Sr2FeSbO6 (C2/m)

The starting structure is Materials Project mp-1218824.

Method
VASP relaxed the atoms and the lattice in PBE+U, with PBE PAW potentials (O, Fe_pv, Sr_sv, Sb), a 520 eV cutoff, Gaussian smearing of 0.05 eV, U = 5.3 eV on Fe d and 4×4×3 k-points along the computed cell's own vectors. r2SCAN was run once at that geometry, with no U, from the same starting spins. The spins are collinear and spin–orbit coupling is left out, so no moment has an orbital part. An atom's moment is the part within a sphere round it, so the atoms' moments needn't add up to the cell's. In a test, such moments on V to Ni lay typically 0.2 to 0.4 μB from measured ordered moments. In a test, a search of spin orders like the one below ended with antiparallel spins for three in four known antiferromagnets, and with parallel ones for seven in eight ferromagnets.

Computing times, on virtual CPUs of a shared server
Method | k-points | Work | Runs | Total CPU time
PBE+U (VASP) | 4×4×3 | 1 cell of 20 atoms, relaxed | 8 | 1.9 h
r2SCAN (VASP) | 4×4×3 | 1 cell of 20 atoms, fixed geometry | 1 | 39 min
A total includes any relaxation, mostly from another method's geometry, and further runs for band edges, spin states, other properties or references, whose cells and meshes can differ.

The PBE+U formation energy is against the pure elements, each relaxed by the same method but with no U on Fe. It includes the fitted corrections of Wang et al. (2021) that the Materials Project uses: −0.687 eV for each O and −2.256 eV for each Fe. In a test on known compounds, such values lay typically 0.05 eV per atom from measured enthalpies, and over 0.18 in one case of ten. It doesn't show whether the crystal is stable against other compounds.

Structure
The crystal is monoclinic (C2/m). Its 20-atom cell in extended XYZ format, in Å:
20
Lattice="0 5.6641 0 3.3127 0 -4.6398 -6.4929 0 -4.6332" pbc="T T T"
O -1.446 0 -1.429
O -1.734 0 -7.844
O -2.623 1.408 -3.607
O -2.623 4.256 -3.607
O -0.557 4.256 -5.666
O -0.557 1.408 -5.666
O -3.036 2.832 -6.066
O -0.144 2.832 -3.207
O 2.28 4.24 -3.61
O 2.28 1.424 -3.61
O -5.46 1.424 -5.663
O -5.46 4.24 -5.663
Fe 0 0 0
Fe -1.59 2.832 -4.637
Sr -3.225 0 -5.776
Sr 0.045 0 -3.497
Sr 1.678 2.832 -5.779
Sr -4.858 2.832 -3.494
Sb -3.246 0 -2.317
Sb 1.656 2.832 -2.32

Spin moments in μB, in the same order of atoms:
PBE+U: 0.05 0.05 −0.06 −0.06 −0.06 −0.06 −0.05 −0.05 0.06 0.06 0.06 0.06 4.29 −4.29 0.00 0.00 0.00 0.00 −0.02 0.02
r2SCAN: 0.06 0.06 −0.08 −0.08 −0.08 −0.08 −0.06 −0.06 0.08 0.08 0.08 0.08 4.11 −4.11 0.00 0.00 0.00 0.00 −0.02 0.02

Results
Property | Method and value
Net spin moment of the 20-atom cell | PBE+U gives 0.00 μB, r2SCAN gives 0.00 μB
Formation energy | PBE+U gives −2.527 eV/atom
Volume | PBE+U gives 12.88 Å³ per atom

In PBE+U the state given has antiparallel spins that cancel, and a gap at the computed k-points. Its spins started with sizes of 5 μB on Fe. The cell was doubled to hold this order. The crystal was first relaxed from a start with parallel spins, and two other patterns of signs were then tried at that geometry. The lower lay 37 meV per atom of Fe below the first state, so it was relaxed in its turn and is the one given. The first had parallel spins, with a net moment of 10.00 μB for this cell. An order that wasn't tried may lie lower. The relaxation kept the symmetry of the atoms and their starting spins. Any distortions of under 0.02 Å were then averaged out.